Relaxed structures: C5FeO5

Hydrostatic pressure was applied to C5FeO5. The atoms and the lattice relaxed at each pressure.

C5FeO5 (C2/c), at 0.5 GPa, relaxed in HSE06+D3 (VASP):
{"group": "C2/c", "cell": {"a": 11.537, "b": 6.65, "c": 9.132, "beta": 108.3}, "sites": [["C", "4e", 0, 0.1049, 0.75], ["C", "8f", 0.0848, 0.3026, 0.4151], ["C", "8f", 0.1294, 0.1594, 0.1805], ["Fe", "4e", 0, 0.1627, 0.25], ["O", "4e", 0, 0.2772, 0.75], ["O", "8f", 0.1391, 0.3929, 0.5215], ["O", "8f", 0.2111, 0.1554, 0.1354]]}

C5FeO5 (C2/c), at 0.5 GPa, relaxed in rVV10 (our DFT code):
{"group": "C2/c", "cell": {"a": 11.393, "b": 6.596, "c": 8.973, "beta": 108.18}, "sites": [["C", "4e", 0, 0.1129, 0.25], ["C", "8f", 0.0868, 0.3049, 0.9199], ["C", "8f", 0.1324, 0.1578, 0.6781], ["Fe", "4e", 0, 0.161, 0.75], ["O", "4e", 0, 0.288, 0.25], ["O", "8f", 0.1416, 0.3986, 0.0281], ["O", "8f", 0.216, 0.1539, 0.632]]}

C5FeO5 (C2/c), at 0.5 GPa, relaxed in r2SCAN+D3(BJ) (our DFT code):
{"group": "C2/c", "cell": {"a": 11.371, "b": 6.56, "c": 8.951, "beta": 108.4}, "sites": [["C", "4e", 0, 0.11, 0.75], ["C", "8f", 0.0861, 0.3034, 0.4181], ["C", "8f", 0.1308, 0.1577, 0.1791], ["Fe", "4e", 0, 0.1612, 0.25], ["O", "4e", 0, 0.2845, 0.75], ["O", "8f", 0.1408, 0.3962, 0.526], ["O", "8f", 0.2135, 0.1536, 0.1333]]}

C5FeO5 (C2/c), at 0.5 GPa, relaxed in r2SCAN+rVV10 (our DFT code):
{"group": "C2/c", "cell": {"a": 11.314, "b": 6.523, "c": 8.9, "beta": 108.41}, "sites": [["C", "4e", 0, 0.1127, 0.75], ["C", "8f", 0.0864, 0.3034, 0.4191], ["C", "8f", 0.1315, 0.1568, 0.1787], ["Fe", "4e", 0, 0.1601, 0.25], ["O", "4e", 0, 0.2882, 0.75], ["O", "8f", 0.1412, 0.3972, 0.5275], ["O", "8f", 0.2148, 0.1527, 0.1328]]}

C5FeO5 (C2/c), at 1.5 GPa, relaxed in HSE06+D3 (VASP):
{"group": "C2/c", "cell": {"a": 11.32, "b": 6.51, "c": 8.924, "beta": 108.36}, "sites": [["C", "4e", 0, 0.113, 0.75], ["C", "8f", 0.0862, 0.3029, 0.4183], ["C", "8f", 0.1314, 0.1563, 0.1787], ["Fe", "4e", 0, 0.1597, 0.25], ["O", "4e", 0, 0.2889, 0.75], ["O", "8f", 0.1411, 0.3961, 0.5268], ["O", "8f", 0.2145, 0.1522, 0.1325]]}

C5FeO5 (C2/c), at 1.5 GPa, relaxed in r2SCAN+rVV10 (our DFT code):
{"group": "C2/c", "cell": {"a": 11.132, "b": 6.416, "c": 8.733, "beta": 108.65}, "sites": [["C", "4e", 0, 0.119, 0.75], ["C", "8f", 0.0878, 0.3036, 0.4219], ["C", "8f", 0.1328, 0.1539, 0.1768], ["Fe", "4e", 0, 0.1576, 0.25], ["O", "4e", 0, 0.2973, 0.75], ["O", "8f", 0.1431, 0.4001, 0.5322], ["O", "8f", 0.2169, 0.1496, 0.1291]]}
